Relaxed structures: Mg2Cd2HgTe5

Biaxial strain was applied to Mg2Cd2HgTe5 in the (0001) plane. Positive strain is tensile. Indices refer to the conventional cell of the ordered crystal (R3m). The atoms and the rest of the lattice relaxed, so that the only stress is the imposed one.

Mg2Cd2HgTe5 (R3m), relaxed in HSE06 (our DFT code):
{"group": "R3m", "cell": {"a": 4.619, "c": 56.346}, "sites": [["Cd", "3a", 0, 0, 0.6002], ["Cd", "3a", 0, 0, 0.8004], ["Hg", "3a", 0, 0, 0.3997], ["Mg", "3a", 0, 0, 0.1999], ["Mg", "3a", 0, 0, 0.9995], ["Te", "3a", 0, 0, 0.0493], ["Te", "3a", 0, 0, 0.2496], ["Te", "3a", 0, 0, 0.45], ["Te", "3a", 0, 0, 0.6506], ["Te", "3a", 0, 0, 0.8509]]}

Mg2Cd2HgTe5 (R3m), relaxed in HSEsol+SOC (our DFT code):
{"group": "R3m", "cell": {"a": 4.567, "c": 55.694}, "sites": [["Cd", "3a", 0, 0, 0.6002], ["Cd", "3a", 0, 0, 0.8001], ["Hg", "3a", 0, 0, 0.3997], ["Mg", "3a", 0, 0, 0.1998], ["Mg", "3a", 0, 0, 0.9997], ["Te", "3a", 0, 0, 0.0497], ["Te", "3a", 0, 0, 0.2497], ["Te", "3a", 0, 0, 0.4499], ["Te", "3a", 0, 0, 0.6506], ["Te", "3a", 0, 0, 0.8506]]}

Mg2Cd2HgTe5 (R3m), relaxed in AM05 (SIESTA):
{"group": "R3m", "cell": {"a": 4.621, "c": 56.307}, "sites": [["Cd", "3a", 0, 0, 0.6001], ["Cd", "3a", 0, 0, 0.8004], ["Hg", "3a", 0, 0, 0.3997], ["Mg", "3a", 0, 0, 0.1998], ["Mg", "3a", 0, 0, 0.9995], ["Te", "3a", 0, 0, 0.0495], ["Te", "3a", 0, 0, 0.2498], ["Te", "3a", 0, 0, 0.4501], ["Te", "3a", 0, 0, 0.6504], ["Te", "3a", 0, 0, 0.8507]]}

Mg2Cd2HgTe5 (R3m), -1.2% biaxial strain in the (0001) plane, relaxed in HSE06 (our DFT code):
{"group": "R3m", "cell": {"a": 4.564, "c": 56.883}, "sites": [["Cd", "3a", 0, 0, 0.6004], ["Cd", "3a", 0, 0, 0.8006], ["Hg", "3a", 0, 0, 0.4], ["Mg", "3a", 0, 0, 0.2001], ["Mg", "3a", 0, 0, 0.9998], ["Te", "3a", 0, 0, 0.049], ["Te", "3a", 0, 0, 0.2493], ["Te", "3a", 0, 0, 0.4498], ["Te", "3a", 0, 0, 0.6503], ["Te", "3a", 0, 0, 0.8506]]}

Mg2Cd2HgTe5 (R3m), -1.2% biaxial strain in the (0001) plane, relaxed in PBEsol (our DFT code):
{"group": "R3m", "cell": {"a": 4.531, "c": 56.436}, "sites": [["Cd", "3a", 0, 0, 0.1994], ["Cd", "3a", 0, 0, 0.3996], ["Hg", "3a", 0, 0, 0.5998], ["Mg", "3a", 0, 0, 0.0003], ["Mg", "3a", 0, 0, 0.7999], ["Te", "3a", 0, 0, 0.1496], ["Te", "3a", 0, 0, 0.3499], ["Te", "3a", 0, 0, 0.5501], ["Te", "3a", 0, 0, 0.7505], ["Te", "3a", 0, 0, 0.9508]]}

Mg2Cd2HgTe5 (R3m), -1.2% biaxial strain in the (0001) plane, relaxed in r2SCAN (our DFT code):
{"group": "R3m", "cell": {"a": 4.565, "c": 56.879}, "sites": [["Cd", "3a", 0, 0, 0.1993], ["Cd", "3a", 0, 0, 0.3996], ["Hg", "3a", 0, 0, 0.5999], ["Mg", "3a", 0, 0, 0.0004], ["Mg", "3a", 0, 0, 0.7999], ["Te", "3a", 0, 0, 0.1493], ["Te", "3a", 0, 0, 0.3497], ["Te", "3a", 0, 0, 0.5501], ["Te", "3a", 0, 0, 0.7507], ["Te", "3a", 0, 0, 0.9511]]}

Mg2Cd2HgTe5 (R3m), -1.2% biaxial strain in the (0001) plane, relaxed in HSEsol+SOC (our DFT code):
{"group": "R3m", "cell": {"a": 4.512, "c": 56.254}, "sites": [["Cd", "3a", 0, 0, 0.6005], ["Cd", "3a", 0, 0, 0.8004], ["Hg", "3a", 0, 0, 0.4001], ["Mg", "3a", 0, 0, 0.2], ["Mg", "3a", 0, 0, 0], ["Te", "3a", 0, 0, 0.0495], ["Te", "3a", 0, 0, 0.2494], ["Te", "3a", 0, 0, 0.4496], ["Te", "3a", 0, 0, 0.6503], ["Te", "3a", 0, 0, 0.8502]]}

Mg2Cd2HgTe5 (R3m), -1.2% biaxial strain in the (0001) plane, relaxed in AM05 (SIESTA):
{"group": "R3m", "cell": {"a": 4.565, "c": 56.921}, "sites": [["Cd", "3a", 0, 0, 0.6004], ["Cd", "3a", 0, 0, 0.8006], ["Hg", "3a", 0, 0, 0.4001], ["Mg", "3a", 0, 0, 0.2001], ["Mg", "3a", 0, 0, 0.9998], ["Te", "3a", 0, 0, 0.0493], ["Te", "3a", 0, 0, 0.2495], ["Te", "3a", 0, 0, 0.4498], ["Te", "3a", 0, 0, 0.6501], ["Te", "3a", 0, 0, 0.8503]]}

Mg2Cd2HgTe5 (R3m), -2.4% biaxial strain in the (0001) plane, relaxed in HSE06 (our DFT code):
{"group": "R3m", "cell": {"a": 4.508, "c": 57.435}, "sites": [["Cd", "3a", 0, 0, 0.1991], ["Cd", "3a", 0, 0, 0.3993], ["Hg", "3a", 0, 0, 0.5996], ["Mg", "3a", 0, 0, 0.7997], ["Mg", "3a", 0, 0, 0], ["Te", "3a", 0, 0, 0.1497], ["Te", "3a", 0, 0, 0.35], ["Te", "3a", 0, 0, 0.5505], ["Te", "3a", 0, 0, 0.751], ["Te", "3a", 0, 0, 0.9512]]}

Mg2Cd2HgTe5 (R3m), -2.4% biaxial strain in the (0001) plane, relaxed in PBEsol (our DFT code):
{"group": "R3m", "cell": {"a": 4.476, "c": 57.036}, "sites": [["Cd", "3a", 0, 0, 0.6007], ["Cd", "3a", 0, 0, 0.8009], ["Hg", "3a", 0, 0, 0.4006], ["Mg", "3a", 0, 0, 0], ["Mg", "3a", 0, 0, 0.2003], ["Te", "3a", 0, 0, 0.0489], ["Te", "3a", 0, 0, 0.2492], ["Te", "3a", 0, 0, 0.4496], ["Te", "3a", 0, 0, 0.6498], ["Te", "3a", 0, 0, 0.85]]}

Mg2Cd2HgTe5 (R3m), -2.4% biaxial strain in the (0001) plane, relaxed in r2SCAN (our DFT code):
{"group": "R3m", "cell": {"a": 4.51, "c": 57.445}, "sites": [["Cd", "3a", 0, 0, 0.199], ["Cd", "3a", 0, 0, 0.3993], ["Hg", "3a", 0, 0, 0.5995], ["Mg", "3a", 0, 0, 0.0001], ["Mg", "3a", 0, 0, 0.7997], ["Te", "3a", 0, 0, 0.1497], ["Te", "3a", 0, 0, 0.35], ["Te", "3a", 0, 0, 0.5504], ["Te", "3a", 0, 0, 0.751], ["Te", "3a", 0, 0, 0.9514]]}

Mg2Cd2HgTe5 (R3m), -2.4% biaxial strain in the (0001) plane, relaxed in HSEsol+SOC (our DFT code):
{"group": "R3m", "cell": {"a": 4.458, "c": 56.832}, "sites": [["Cd", "3a", 0, 0, 0.1993], ["Cd", "3a", 0, 0, 0.3992], ["Hg", "3a", 0, 0, 0.5995], ["Mg", "3a", 0, 0, 0.7997], ["Mg", "3a", 0, 0, 0.9997], ["Te", "3a", 0, 0, 0.1501], ["Te", "3a", 0, 0, 0.3501], ["Te", "3a", 0, 0, 0.5507], ["Te", "3a", 0, 0, 0.7509], ["Te", "3a", 0, 0, 0.9508]]}

Mg2Cd2HgTe5 (R3m), -2.4% biaxial strain in the (0001) plane, relaxed in AM05 (SIESTA):
{"group": "R3m", "cell": {"a": 4.51, "c": 57.529}, "sites": [["Cd", "3a", 0, 0, 0.199], ["Cd", "3a", 0, 0, 0.3993], ["Hg", "3a", 0, 0, 0.5995], ["Mg", "3a", 0, 0, 0.7997], ["Mg", "3a", 0, 0, 0], ["Te", "3a", 0, 0, 0.15], ["Te", "3a", 0, 0, 0.3503], ["Te", "3a", 0, 0, 0.5505], ["Te", "3a", 0, 0, 0.7508], ["Te", "3a", 0, 0, 0.951]]}

Mg2Cd2HgTe5 (R3m), -3.6% biaxial strain in the (0001) plane, relaxed in HSE06 (our DFT code):
{"group": "R3m", "cell": {"a": 4.453, "c": 57.996}, "sites": [["Cd", "3a", 0, 0, 0.1988], ["Cd", "3a", 0, 0, 0.399], ["Hg", "3a", 0, 0, 0.5992], ["Mg", "3a", 0, 0, 0.7994], ["Mg", "3a", 0, 0, 0.9997], ["Te", "3a", 0, 0, 0.15], ["Te", "3a", 0, 0, 0.3503], ["Te", "3a", 0, 0, 0.5508], ["Te", "3a", 0, 0, 0.7513], ["Te", "3a", 0, 0, 0.9515]]}

Mg2Cd2HgTe5 (R3m), -3.6% biaxial strain in the (0001) plane, relaxed in PBEsol (our DFT code):
{"group": "R3m", "cell": {"a": 4.421, "c": 57.636}, "sites": [["Cd", "3a", 0, 0, 0.601], ["Cd", "3a", 0, 0, 0.8012], ["Hg", "3a", 0, 0, 0.401], ["Mg", "3a", 0, 0, 0.0003], ["Mg", "3a", 0, 0, 0.2006], ["Te", "3a", 0, 0, 0.0486], ["Te", "3a", 0, 0, 0.2489], ["Te", "3a", 0, 0, 0.4493], ["Te", "3a", 0, 0, 0.6494], ["Te", "3a", 0, 0, 0.8497]]}

Mg2Cd2HgTe5 (R3m), -3.6% biaxial strain in the (0001) plane, relaxed in r2SCAN (our DFT code):
{"group": "R3m", "cell": {"a": 4.454, "c": 58.019}, "sites": [["Cd", "3a", 0, 0, 0.601], ["Cd", "3a", 0, 0, 0.8013], ["Hg", "3a", 0, 0, 0.4009], ["Mg", "3a", 0, 0, 0.0001], ["Mg", "3a", 0, 0, 0.2006], ["Te", "3a", 0, 0, 0.0483], ["Te", "3a", 0, 0, 0.2487], ["Te", "3a", 0, 0, 0.4493], ["Te", "3a", 0, 0, 0.6496], ["Te", "3a", 0, 0, 0.85]]}

Mg2Cd2HgTe5 (R3m), -3.6% biaxial strain in the (0001) plane, relaxed in HSEsol+SOC (our DFT code):
{"group": "R3m", "cell": {"a": 4.403, "c": 57.419}, "sites": [["Cd", "3a", 0, 0, 0.199], ["Cd", "3a", 0, 0, 0.3989], ["Hg", "3a", 0, 0, 0.5991], ["Mg", "3a", 0, 0, 0.7994], ["Mg", "3a", 0, 0, 0.9995], ["Te", "3a", 0, 0, 0.1504], ["Te", "3a", 0, 0, 0.3504], ["Te", "3a", 0, 0, 0.551], ["Te", "3a", 0, 0, 0.7512], ["Te", "3a", 0, 0, 0.9511]]}

Mg2Cd2HgTe5 (R3m), -3.6% biaxial strain in the (0001) plane, relaxed in AM05 (SIESTA):
{"group": "R3m", "cell": {"a": 4.454, "c": 58.114}, "sites": [["Cd", "3a", 0, 0, 0.601], ["Cd", "3a", 0, 0, 0.8013], ["Hg", "3a", 0, 0, 0.4009], ["Mg", "3a", 0, 0, 0.0002], ["Mg", "3a", 0, 0, 0.2006], ["Te", "3a", 0, 0, 0.0487], ["Te", "3a", 0, 0, 0.2489], ["Te", "3a", 0, 0, 0.4492], ["Te", "3a", 0, 0, 0.6494], ["Te", "3a", 0, 0, 0.8497]]}

Mg2Cd2HgTe5 (R3m), -3.6% biaxial strain in the (0001) plane, other dimensions held, relaxed in HSE06 (our DFT code):
{"group": "R3m", "cell": {"a": 4.453, "c": 56.345}, "sites": [["Cd", "3a", 0, 0, 0.199], ["Cd", "3a", 0, 0, 0.3993], ["Hg", "3a", 0, 0, 0.5997], ["Mg", "3a", 0, 0, 0.0001], ["Mg", "3a", 0, 0, 0.7997], ["Te", "3a", 0, 0, 0.1495], ["Te", "3a", 0, 0, 0.3499], ["Te", "3a", 0, 0, 0.5505], ["Te", "3a", 0, 0, 0.751], ["Te", "3a", 0, 0, 0.9514]]}

Mg2Cd2HgTe5 (R3m), -3.6% biaxial strain in the (0001) plane, other dimensions held, relaxed in PBEsol (our DFT code):
{"group": "R3m", "cell": {"a": 4.421, "c": 55.855}, "sites": [["Cd", "3a", 0, 0, 0.6007], ["Cd", "3a", 0, 0, 0.801], ["Hg", "3a", 0, 0, 0.4005], ["Mg", "3a", 0, 0, 0.2003], ["Mg", "3a", 0, 0, 0.9998], ["Te", "3a", 0, 0, 0.0487], ["Te", "3a", 0, 0, 0.2491], ["Te", "3a", 0, 0, 0.4497], ["Te", "3a", 0, 0, 0.6499], ["Te", "3a", 0, 0, 0.8503]]}

Mg2Cd2HgTe5 (R3m), -3.6% biaxial strain in the (0001) plane, other dimensions held, relaxed in r2SCAN (our DFT code):
{"group": "R3m", "cell": {"a": 4.454, "c": 56.331}, "sites": [["Cd", "3a", 0, 0, 0.6007], ["Cd", "3a", 0, 0, 0.8011], ["Hg", "3a", 0, 0, 0.4004], ["Mg", "3a", 0, 0, 0.2003], ["Mg", "3a", 0, 0, 0.9997], ["Te", "3a", 0, 0, 0.0484], ["Te", "3a", 0, 0, 0.249], ["Te", "3a", 0, 0, 0.4497], ["Te", "3a", 0, 0, 0.6501], ["Te", "3a", 0, 0, 0.8506]]}

Mg2Cd2HgTe5 (R3m), -3.6% biaxial strain in the (0001) plane, other dimensions held, relaxed in HSEsol+SOC (our DFT code):
{"group": "R3m", "cell": {"a": 4.403, "c": 55.692}, "sites": [["Cd", "3a", 0, 0, 0.1992], ["Cd", "3a", 0, 0, 0.3992], ["Hg", "3a", 0, 0, 0.5996], ["Mg", "3a", 0, 0, 0.7998], ["Mg", "3a", 0, 0, 0.9999], ["Te", "3a", 0, 0, 0.1498], ["Te", "3a", 0, 0, 0.3499], ["Te", "3a", 0, 0, 0.5506], ["Te", "3a", 0, 0, 0.7509], ["Te", "3a", 0, 0, 0.951]]}

Mg2Cd2HgTe5 (R3m), -3.6% biaxial strain in the (0001) plane, other dimensions held, relaxed in AM05 (SIESTA):
{"group": "R3m", "cell": {"a": 4.454, "c": 56.308}, "sites": [["Cd", "3a", 0, 0, 0.6006], ["Cd", "3a", 0, 0, 0.8011], ["Hg", "3a", 0, 0, 0.4004], ["Mg", "3a", 0, 0, 0.2003], ["Mg", "3a", 0, 0, 0.9998], ["Te", "3a", 0, 0, 0.0488], ["Te", "3a", 0, 0, 0.2492], ["Te", "3a", 0, 0, 0.4497], ["Te", "3a", 0, 0, 0.6499], ["Te", "3a", 0, 0, 0.8503]]}
